Relaxed structures: Mo10Ge3Si3

A uniaxial stress strained Mo10Ge3Si3 along [100]. Positive strain is tensile. Indices refer to the conventional cell of the ordered crystal (Fmm2). On the tetragonal axes of the simpler crystal in which Si and Ge aren't told apart, [100] is of the type <001>. The atoms and the rest of the lattice relaxed, so that the only stress is the imposed one.

Mo10Ge3Si3 (Fmm2), -0.8% uniaxial strain along [100], relaxed in PBE (GPAW):
{"group": "Fmm2", "cell": {"a": 4.902, "b": 13.885, "c": 13.848}, "sites": [["Ge", "4a", 0, 0, 0.8326], ["Ge", "8c", 0, 0.1687, 0.4996], ["Mo", "8c", 0, 0.0987, 0.3213], ["Mo", "8c", 0, 0.0994, 0.6762], ["Mo", "8c", 0, 0.1743, 0.1018], ["Mo", "8c", 0, 0.1757, 0.8993], ["Mo", "8d", 0.2496, 0, 0.5019], ["Si", "4a", 0, 0, 0.167], ["Si", "8b", 0.25, 0.25, 0.2501]]}

Mo10Ge3Si3 (Fmm2), -1.6% uniaxial strain along [100], relaxed in PBE (GPAW):
{"group": "Fmm2", "cell": {"a": 4.862, "b": 13.913, "c": 13.875}, "sites": [["Ge", "4a", 0, 0, 0.8326], ["Ge", "8c", 0, 0.1687, 0.4996], ["Mo", "8c", 0, 0.0986, 0.3212], ["Mo", "8c", 0, 0.0993, 0.6762], ["Mo", "8c", 0, 0.1744, 0.1016], ["Mo", "8c", 0, 0.1758, 0.8994], ["Mo", "8d", 0.2496, 0, 0.5019], ["Si", "4a", 0, 0, 0.1671], ["Si", "8b", 0.25, 0.25, 0.2501]]}

Mo10Ge3Si3 (Fmm2), -2.4% uniaxial strain along [100], relaxed in PBE (GPAW):
{"group": "Fmm2", "cell": {"a": 4.823, "b": 13.942, "c": 13.903}, "sites": [["Ge", "4a", 0, 0, 0.8325], ["Ge", "8c", 0, 0.1688, 0.4996], ["Mo", "8c", 0, 0.0984, 0.3211], ["Mo", "8c", 0, 0.0991, 0.6763], ["Mo", "8c", 0, 0.1746, 0.1014], ["Mo", "8c", 0, 0.176, 0.8996], ["Mo", "8d", 0.2496, 0, 0.5019], ["Si", "4a", 0, 0, 0.1672], ["Si", "8b", 0.25, 0.25, 0.2501]]}

Mo10Ge3Si3 (Fmm2), -2.4% uniaxial strain along [100], other dimensions held, relaxed in PBE (GPAW):
{"group": "Fmm2", "cell": {"a": 4.823, "b": 13.858, "c": 13.821}, "sites": [["Ge", "4a", 0, 0, 0.8325], ["Ge", "8c", 0, 0.1688, 0.4996], ["Mo", "8c", 0, 0.0986, 0.3212], ["Mo", "8c", 0, 0.0992, 0.6763], ["Mo", "8c", 0, 0.1746, 0.1015], ["Mo", "8c", 0, 0.1759, 0.8995], ["Mo", "8d", 0.2497, 0, 0.5019], ["Si", "4a", 0, 0, 0.1673], ["Si", "8b", 0.25, 0.25, 0.2501]]}
